Relaxed structures: Ir3Co

A uniaxial stress strained Ir3Co along [001]. Positive strain is tensile. The atoms and the rest of the lattice relaxed, so that the only stress is the imposed one.

Ir3Co (I4/mmm), spin-polarized, relaxed in LDA (our DFT code) (doubtful):
{"group": "I4/mmm", "cell": {"a": 3.717, "c": 7.466}, "sites": [["Co", "2a", 0, 0, 0], ["Ir", "2b", 0, 0, 0.5], ["Ir", "4d", 0, 0.5, 0.25]]}

Ir3Co (I4/mmm), -2% uniaxial strain along [001], spin-polarized, relaxed in PBEsol (VASP) (doubtful):
{"group": "I4/mmm", "cell": {"a": 3.772, "c": 7.367}, "sites": [["Co", "2a", 0, 0, 0], ["Ir", "2b", 0, 0, 0.5], ["Ir", "4d", 0, 0.5, 0.25]]}

Ir3Co (I4/mmm), -2% uniaxial strain along [001], spin-polarized, relaxed in LDA (our DFT code) (doubtful):
{"group": "I4/mmm", "cell": {"a": 3.74, "c": 7.316}, "sites": [["Co", "2a", 0, 0, 0], ["Ir", "2b", 0, 0, 0.5], ["Ir", "4d", 0, 0.5, 0.25]]}

Ir3Co (I4/mmm), -2% uniaxial strain along [001], spin-polarized, relaxed in r2SCAN (our DFT code) (doubtful):
{"group": "I4/mmm", "cell": {"a": 3.829, "c": 7.346}, "sites": [["Co", "2a", 0, 0, 0], ["Ir", "2b", 0, 0, 0.5], ["Ir", "4d", 0, 0.5, 0.25]]}

Ir3Co (I4/mmm), -1% uniaxial strain along [001], spin-polarized, relaxed in PBEsol (VASP) (doubtful):
{"group": "I4/mmm", "cell": {"a": 3.759, "c": 7.442}, "sites": [["Co", "2a", 0, 0, 0], ["Ir", "2b", 0, 0, 0.5], ["Ir", "4d", 0, 0.5, 0.25]]}

Ir3Co (I4/mmm), -1% uniaxial strain along [001], spin-polarized, relaxed in LDA (our DFT code) (doubtful):
{"group": "I4/mmm", "cell": {"a": 3.728, "c": 7.391}, "sites": [["Co", "2a", 0, 0, 0], ["Ir", "2b", 0, 0, 0.5], ["Ir", "4d", 0, 0.5, 0.25]]}

Ir3Co (I4/mmm), -1% uniaxial strain along [001], spin-polarized, relaxed in r2SCAN (our DFT code) (doubtful):
{"group": "I4/mmm", "cell": {"a": 3.816, "c": 7.421}, "sites": [["Co", "2a", 0, 0, 0], ["Ir", "2b", 0, 0, 0.5], ["Ir", "4d", 0, 0.5, 0.25]]}

Ir3Co (I4/mmm), +1% uniaxial strain along [001], spin-polarized, relaxed in PBEsol (VASP) (doubtful):
{"group": "I4/mmm", "cell": {"a": 3.736, "c": 7.592}, "sites": [["Co", "2a", 0, 0, 0], ["Ir", "2b", 0, 0, 0.5], ["Ir", "4d", 0, 0.5, 0.25]]}

Ir3Co (I4/mmm), +1% uniaxial strain along [001], spin-polarized, relaxed in LDA (our DFT code) (doubtful):
{"group": "I4/mmm", "cell": {"a": 3.706, "c": 7.54}, "sites": [["Co", "2a", 0, 0, 0], ["Ir", "2b", 0, 0, 0.5], ["Ir", "4d", 0, 0.5, 0.25]]}

Ir3Co (I4/mmm), +1% uniaxial strain along [001], spin-polarized, relaxed in r2SCAN (our DFT code) (doubtful):
{"group": "I4/mmm", "cell": {"a": 3.792, "c": 7.571}, "sites": [["Co", "2a", 0, 0, 0], ["Ir", "2b", 0, 0, 0.5], ["Ir", "4d", 0, 0.5, 0.25]]}

Ir3Co (I4/mmm), +2% uniaxial strain along [001], spin-polarized, relaxed in PBEsol (VASP) (doubtful):
{"group": "I4/mmm", "cell": {"a": 3.725, "c": 7.668}, "sites": [["Co", "2a", 0, 0, 0], ["Ir", "2b", 0, 0, 0.5], ["Ir", "4d", 0, 0.5, 0.25]]}

Ir3Co (I4/mmm), +2% uniaxial strain along [001], spin-polarized, relaxed in LDA (our DFT code) (doubtful):
{"group": "I4/mmm", "cell": {"a": 3.696, "c": 7.615}, "sites": [["Co", "2a", 0, 0, 0], ["Ir", "2b", 0, 0, 0.5], ["Ir", "4d", 0, 0.5, 0.25]]}

Ir3Co (I4/mmm), +2% uniaxial strain along [001], spin-polarized, relaxed in r2SCAN (our DFT code) (doubtful):
{"group": "I4/mmm", "cell": {"a": 3.772, "c": 7.646}, "sites": [["Co", "2a", 0, 0, 0], ["Ir", "2b", 0, 0, 0.5], ["Ir", "4d", 0, 0.5, 0.25]]}

Ir3Co (I4/mmm), +2% uniaxial strain along [001], other dimensions held, spin-polarized, relaxed in PBEsol (VASP) (doubtful):
{"group": "I4/mmm", "cell": {"a": 3.747, "c": 7.668}, "sites": [["Co", "2a", 0, 0, 0], ["Ir", "2b", 0, 0, 0.5], ["Ir", "4d", 0, 0.5, 0.25]]}

Ir3Co (I4/mmm), +2% uniaxial strain along [001], other dimensions held, spin-polarized, relaxed in LDA (our DFT code) (doubtful):
{"group": "I4/mmm", "cell": {"a": 3.717, "c": 7.615}, "sites": [["Co", "2a", 0, 0, 0], ["Ir", "2b", 0, 0, 0.5], ["Ir", "4d", 0, 0.5, 0.25]]}

Ir3Co (I4/mmm), +2% uniaxial strain along [001], other dimensions held, spin-polarized, relaxed in r2SCAN (our DFT code) (doubtful):
{"group": "I4/mmm", "cell": {"a": 3.804, "c": 7.646}, "sites": [["Co", "2a", 0, 0, 0], ["Ir", "2b", 0, 0, 0.5], ["Ir", "4d", 0, 0.5, 0.25]]}
